Relaxed structures: HfSe3

In HfSe3, one Se atom in 24 (site 1 of 3) was replaced by Cu, Pt or Au. All runs used one cell of 32 atoms, in which the atoms and the lattice relaxed.

Cu substituting for Se (site 1 of 3) in HfSe3 (P21/m), 1 in 24, relaxed in r2SCAN+D3(BJ):
32
Lattice="5.2715 7.4517 -0.0798 5.2715 -7.4517 -0.0798 -3.927 0 -9.2886" pbc="T T T"
Se 3.138 -2.79 -7.856
Se 3.162 0.934 -7.899
Se 5.894 0.926 -7.875
Se 3.162 4.655 -7.899
Se 0.623 -2.789 -7.795
Se -2.133 0.927 -7.776
Se 0.599 0.919 -7.75
Se 0.599 4.67 -7.75
Hf 7.166 -0.922 -6.35
Hf 1.899 -4.657 -6.288
Hf 1.895 -0.941 -6.27
Hf 1.897 2.794 -6.277
Se 4.546 -0.982 -5.297
Se 4.54 2.794 -5.286
Se 4.541 -4.657 -5.239
Se -0.726 -0.881 -5.217
Se 7.179 0.938 -4.35
Se 1.908 -2.801 -4.271
Se 1.936 0.962 -4.243
Se 1.936 4.627 -4.243
Hf 4.575 0.87 -3.381
Hf 4.575 4.718 -3.381
Hf 4.551 -6.525 -3.288
Hf 4.551 -2.79 -3.288
Se 5.784 -0.909 -1.752
Se 3.326 -4.657 -1.71
Se 5.712 -4.657 -1.673
Se 0.513 -0.954 -1.672
Se 8.706 -0.989 -1.725
Se 3.435 -0.874 -1.645
Se 4.854 2.794 -1.618
Cu 6.781 2.794 -0.187

Cu substituting for Se (site 1 of 3) in HfSe3 (P21/m), 1 in 24, relaxed in rVV10:
32
Lattice="5.3698 7.5514 -0.0917 5.3698 -7.5514 -0.0917 -3.9811 0 -9.3965" pbc="T T T"
Se 3.203 -2.828 -7.979
Se 3.23 0.941 -8.017
Se 6.008 0.938 -7.989
Se 3.23 4.722 -8.017
Se 0.638 -2.826 -7.897
Se -2.167 0.94 -7.887
Se 0.615 0.928 -7.849
Se 0.615 4.735 -7.849
Hf 1.944 -4.72 -6.379
Hf 1.939 -0.958 -6.357
Hf 7.309 -0.93 -6.448
Hf 1.945 2.832 -6.367
Se 4.64 -0.996 -5.374
Se 4.636 2.832 -5.358
Se 4.639 -4.72 -5.314
Se -0.73 -0.892 -5.283
Se 7.325 0.954 -4.411
Se 1.955 -2.842 -4.319
Se 1.989 0.975 -4.294
Se 1.989 4.689 -4.294
Hf 4.672 0.874 -3.418
Hf 4.672 4.79 -3.418
Hf 4.655 -6.614 -3.325
Hf 4.655 -2.825 -3.325
Se 8.873 -0.993 -1.753
Se 5.934 -0.922 -1.786
Se 3.403 -4.72 -1.743
Se 5.853 -4.72 -1.698
Se 0.564 -0.966 -1.695
Se 3.503 -0.895 -1.661
Se 4.886 2.832 -1.627
Cu 6.885 2.832 -0.242

Cu substituting for Se (site 1 of 3) in HfSe3 (P21/m), 1 in 24, relaxed in HSE06+D3(BJ):
32
Lattice="5.2003 7.365 -0.0606 5.2003 -7.365 -0.0606 -3.9053 0 -9.1208" pbc="T T T"
Se 3.092 -2.755 -7.751
Se 3.112 0.912 -7.766
Se 3.112 4.611 -7.766
Se 0.609 -2.762 -7.683
Se -2.109 0.914 -7.691
Se 5.809 0.92 -7.743
Se 0.586 0.897 -7.633
Se 0.586 4.627 -7.633
Hf 1.876 -4.603 -6.176
Hf 1.862 -0.934 -6.152
Hf 7.062 -0.908 -6.212
Hf 1.868 2.762 -6.16
Se 4.473 -0.968 -5.195
Se 4.482 2.762 -5.184
Se 4.481 -4.603 -5.137
Se -0.727 -0.873 -5.134
Se 1.879 -2.778 -4.158
Se 7.08 0.936 -4.219
Se 1.902 0.944 -4.141
Se 1.902 4.58 -4.141
Hf 4.503 0.865 -3.271
Hf 4.503 4.659 -3.271
Hf 4.498 -6.451 -3.192
Hf 4.498 -2.755 -3.192
Se 3.281 -4.603 -1.665
Se 5.641 -4.603 -1.561
Se 0.51 -0.962 -1.586
Se 8.574 -0.957 -1.606
Se 5.71 -0.879 -1.646
Se 3.373 -0.885 -1.546
Se 4.522 2.762 -1.481
Cu 6.574 2.762 -0.24

Pt substituting for Se (site 1 of 3) in HfSe3 (P21/m), 1 in 24, relaxed in r2SCAN+D3(BJ):
32
Lattice="5.3188 7.4504 -0.0742 5.3188 -7.4504 -0.0742 -3.9763 0 -9.3187" pbc="T T T"
Se 3.104 -2.782 -7.881
Se 3.094 0.968 -7.907
Se 3.094 4.62 -7.907
Se -2.214 0.919 -7.807
Se 6.071 0.917 -7.815
Se 0.752 -2.78 -7.741
Se 0.742 0.942 -7.713
Se 0.742 4.646 -7.713
Hf 7.308 -0.955 -6.277
Hf 1.99 -4.657 -6.222
Hf 1.989 -0.907 -6.203
Hf 1.994 2.794 -6.172
Se 4.656 -4.657 -5.253
Se -0.667 -0.952 -5.168
Se 4.652 -0.911 -5.243
Se 4.683 2.794 -5.234
Se 2.009 -2.764 -4.269
Se 7.328 0.902 -4.343
Se 2.024 0.95 -4.195
Se 2.024 4.638 -4.195
Hf 4.652 -2.776 -3.297
Hf -0.667 0.914 -3.223
Hf 4.742 0.956 -3.234
Hf 4.742 4.632 -3.234
Se 3.207 -4.657 -2.004
Se 5.92 -0.929 -1.707
Se 8.887 -0.932 -1.68
Se 0.601 -0.933 -1.633
Se 3.569 -0.931 -1.606
Se 3.777 2.794 -1.588
Se 5.612 -4.657 -1.533
Pt 6.167 2.794 -1.476

Pt substituting for Se (site 1 of 3) in HfSe3 (P21/m), 1 in 24, relaxed in rVV10:
32
Lattice="5.3896 7.5514 -0.1598 5.3896 -7.5514 -0.1598 -3.8797 0 -9.3585" pbc="T T T"
Se 3.169 0.992 -8.085
Se 3.169 4.672 -8.085
Se 3.185 -2.817 -8.037
Se 6.151 0.936 -8
Se -2.204 0.929 -7.877
Se 0.762 -2.824 -7.84
Se 0.753 0.952 -7.801
Se 0.753 4.711 -7.801
Hf 7.457 -0.965 -6.484
Hf 2.069 -4.72 -6.339
Hf 2.068 -0.923 -6.324
Hf 2.073 2.832 -6.29
Se 4.786 -4.72 -5.386
Se 4.779 -0.919 -5.376
Se 4.813 2.832 -5.363
Se -0.61 -0.969 -5.217
Se 7.507 0.916 -4.504
Se 2.117 -2.803 -4.344
Se 2.139 0.959 -4.276
Se 2.139 4.705 -4.276
Hf 4.814 -2.812 -3.391
Hf 4.905 0.972 -3.321
Hf 4.905 4.692 -3.321
Hf -0.576 0.924 -3.231
Se 3.359 -4.72 -2.056
Se 6.157 -0.948 -1.838
Se 9.127 -0.948 -1.807
Se 5.865 -4.72 -1.658
Se 0.768 -0.939 -1.678
Se 3.904 2.832 -1.651
Se 3.738 -0.94 -1.648
Pt 6.352 2.832 -1.544

Pt substituting for Se (site 1 of 3) in HfSe3 (P21/m), 1 in 24, relaxed in HSE06+D3(BJ):
32
Lattice="5.2247 7.3645 -0.071 5.2247 -7.3645 -0.071 -3.9082 0 -9.0855" pbc="T T T"
Se 3.048 -2.75 -7.771
Se 3.033 0.96 -7.81
Se 3.033 4.563 -7.81
Se -2.176 0.909 -7.7
Se 5.933 0.91 -7.656
Se 0.708 -2.751 -7.585
Se 0.696 0.926 -7.552
Se 0.696 4.598 -7.552
Hf 1.963 -4.603 -6.094
Hf 1.957 -0.901 -6.077
Hf 7.181 -0.94 -6.148
Hf 1.965 2.762 -6.053
Se 4.581 -4.603 -5.139
Se -0.654 -0.95 -5.056
Se 4.571 -0.891 -5.127
Se 4.601 2.762 -5.117
Se 7.201 0.896 -4.212
Se 1.976 -2.737 -4.141
Se 1.994 0.938 -4.077
Se 1.994 4.586 -4.077
Hf 4.579 -2.741 -3.189
Hf -0.646 0.9 -3.118
Hf 4.646 0.951 -3.114
Hf 4.646 4.572 -3.114
Se 3.175 -4.603 -1.889
Se 0.62 -0.922 -1.556
Se 5.845 -0.919 -1.627
Se 8.731 -0.917 -1.551
Se 3.506 -0.924 -1.48
Se 3.663 2.762 -1.474
Se 5.544 -4.603 -1.441
Pt 6.051 2.762 -1.334

Au substituting for Se (site 1 of 3) in HfSe3 (P21/m), 1 in 24, relaxed in r2SCAN+D3(BJ):
32
Lattice="5.3032 7.4411 -0.0449 5.3032 -7.4411 -0.0449 -4.0173 0 -9.3261" pbc="T T T"
Se 3.067 -2.786 -7.86
Se 3.066 0.943 -7.872
Se 3.066 4.638 -7.872
Se -2.237 0.926 -7.815
Se 6.016 0.926 -7.781
Se 0.713 -2.787 -7.736
Se 0.712 0.928 -7.715
Se 0.712 4.653 -7.715
Hf 1.943 -4.651 -6.197
Hf 1.938 -0.936 -6.184
Hf 7.241 -0.925 -6.229
Hf 1.949 2.79 -6.171
Se 4.605 -4.651 -5.188
Se 4.587 -0.964 -5.223
Se -0.716 -0.897 -5.178
Se 4.619 2.79 -5.199
Se 7.259 0.947 -4.256
Se 1.956 -2.807 -4.212
Se 1.972 0.932 -4.211
Se 1.972 4.649 -4.211
Hf 4.622 0.857 -3.265
Hf 4.622 4.724 -3.265
Hf 4.634 -2.792 -3.191
Hf -0.669 0.931 -3.146
Se 3.375 -4.651 -1.695
Se 5.903 -0.881 -1.668
Se 8.692 -0.922 -1.684
Se 5.908 -4.651 -1.627
Se 0.6 -0.979 -1.623
Se 3.389 -0.939 -1.639
Se 3.726 2.79 -1.62
Au 6.185 2.79 -1.407

Au substituting for Se (site 1 of 3) in HfSe3 (P21/m), 1 in 24, relaxed in rVV10:
32
Lattice="5.3915 7.5394 -0.1596 5.3915 -7.5394 -0.1596 -3.8828 0 -9.3532" pbc="T T T"
Se 3.158 0.968 -8.064
Se 3.158 4.686 -8.064
Se 3.16 -2.824 -8.038
Se 6.13 0.941 -7.998
Se -2.231 0.939 -7.878
Se 0.738 -2.826 -7.839
Se 0.74 0.938 -7.816
Se 0.74 4.716 -7.816
Hf 7.432 -0.935 -6.475
Hf 2.046 -4.712 -6.326
Hf 2.041 -0.95 -6.315
Hf 2.052 2.827 -6.303
Se 4.773 -4.712 -5.356
Se 4.751 -0.973 -5.385
Se 4.789 2.827 -5.364
Se -0.64 -0.912 -5.226
Se 7.493 0.96 -4.461
Se 2.101 -2.845 -4.302
Se 2.12 0.941 -4.308
Se 2.12 4.713 -4.308
Hf 4.837 0.871 -3.391
Hf 4.837 4.784 -3.391
Hf 4.845 -2.833 -3.318
Hf -0.547 0.948 -3.159
Se 9.008 -0.935 -1.868
Se 3.594 -4.712 -1.761
Se 6.207 -4.712 -1.794
Se 6.184 -0.9 -1.823
Se 0.792 -0.985 -1.663
Se 3.617 -0.95 -1.709
Se 3.918 2.827 -1.719
Au 6.44 2.827 -1.517

Au substituting for Se (site 1 of 3) in HfSe3 (P21/m), 1 in 24, relaxed in HSE06+D3(BJ) (doubtful: this method may have relaxed the cell to another structure than the given one):
32
Lattice="5.2058 7.3689 -0.0922 5.2058 -7.3689 -0.0922 -3.8582 0 -9.0814" pbc="T T T"
Se 3.071 -2.753 -7.759
Se 3.066 0.944 -7.778
Se 3.066 4.583 -7.778
Se -2.135 0.91 -7.667
Se 5.89 0.918 -7.734
Se 0.684 -2.76 -7.642
Se 0.676 0.908 -7.589
Se 0.676 4.619 -7.589
Hf 7.128 -0.912 -6.197
Hf 1.938 -4.606 -6.132
Hf 1.922 -0.931 -6.104
Hf 1.937 2.763 -6.088
Se 4.534 -0.934 -5.183
Se 4.558 -4.606 -5.133
Se -0.672 -0.908 -5.091
Se 4.574 2.763 -5.131
Se 7.169 0.945 -4.226
Se 1.963 -2.787 -4.134
Se 1.981 0.931 -4.121
Se 1.981 4.596 -4.121
Hf 4.602 -2.724 -3.181
Hf 4.599 0.846 -3.207
Hf 4.599 4.681 -3.207
Hf -0.604 0.882 -3.089
Se 3.369 -4.606 -1.759
Se 5.906 -0.882 -1.653
Se 8.559 -0.909 -1.686
Se 0.7 -0.961 -1.561
Se 3.353 -0.933 -1.594
Se 5.726 -4.606 -1.526
Se 3.826 2.763 -1.525
Au 6.215 2.763 -1.068
